Relaxed structures: Sc2TiSiO7

Films of Sc2TiSiO7 with (010) faces were cut to different thicknesses. Each has the bulk's composition, and bare surfaces. Indices refer to the conventional cell of the ordered crystal (Cm). The in-plane lattice was held at the bulk's, and all atoms relaxed.

The (010) surface of Sc2TiSiO7 (Cm), 4.3 Å film, relaxed in LDA (Quantum ESPRESSO):
11
Lattice="4.9038 -0.001 0 -1.2695 6.2162 0 0 0 16.2973" pbc="T T F"
O 3.614 1.443 6.601
Sc 3.613 6.157 6.699
O 0.145 4.774 6.791
O 0.989 0.758 8.149
Ti 2.707 1.588 8.149
O 1.874 3.18 8.149
Si 0.993 4.522 8.149
O 2.315 5.603 8.149
O 0.145 4.774 9.506
Sc 3.613 6.157 9.598
O 3.614 1.443 9.696

The (010) surface of Sc2TiSiO7 (Cm), 8.6 Å film, relaxed in LDA (Quantum ESPRESSO):
22
Lattice="4.9038 -0.001 0 -1.2695 6.2162 0 0 0 20.583" pbc="T T F"
O 3.599 1.335 6.495
O 0.197 4.796 6.699
Sc 3.578 6.055 6.815
O 1.945 3.211 7.916
Ti 2.666 1.559 7.988
Si 1.033 4.533 8.05
O 1.015 0.708 8.184
O 2.231 5.684 8.269
O 0.081 4.535 9.384
O 3.642 1.693 9.546
Sc 0.001 0.074 9.87
Sc -0.633 3.182 10.713
O 3.007 4.801 11.037
O 0.716 1.427 11.199
O 2.866 2.576 12.314
O 0.381 3.816 12.399
Si 1.668 1.425 12.533
Ti 2.031 4.667 12.595
O 2.579 0.103 12.667
Sc 4.213 2.947 13.768
O 0.832 1.688 13.884
O 2.964 4.443 14.088

The (010) surface of Sc2TiSiO7 (Cm), 12.9 Å film, relaxed in LDA (Quantum ESPRESSO):
33
Lattice="4.9038 -0.001 0 -1.2695 6.2162 0 0 0 24.8687" pbc="T T F"
O 3.605 1.321 6.496
O 0.183 4.755 6.735
Sc 3.574 6.026 6.802
O 1.96 3.195 7.92
Ti 2.672 1.542 7.99
Si 1.038 4.507 8.079
O 1.016 0.691 8.162
O 2.235 5.671 8.26
O 0.113 4.512 9.43
O 3.623 1.669 9.568
Sc 0.019 0.076 9.839
Sc 4.257 3.146 10.766
O 2.963 4.761 10.923
O 0.76 1.497 11.1
O 2.56 0.121 12.434
Si 1.701 1.488 12.434
O 2.85 2.669 12.434
O 0.392 3.757 12.434
Ti 1.965 4.669 12.434
O 0.76 1.497 13.769
O 2.963 4.761 13.946
Sc 4.257 3.146 14.103
Sc 0.019 0.076 15.03
O 3.623 1.669 15.301
O 0.113 4.512 15.439
O 2.235 5.671 16.608
O 1.016 0.691 16.707
Si 1.038 4.507 16.79
Ti 2.672 1.542 16.879
O 1.96 3.195 16.948
O 0.183 4.755 18.134
Sc 3.574 6.026 18.067
O 3.605 1.321 18.373
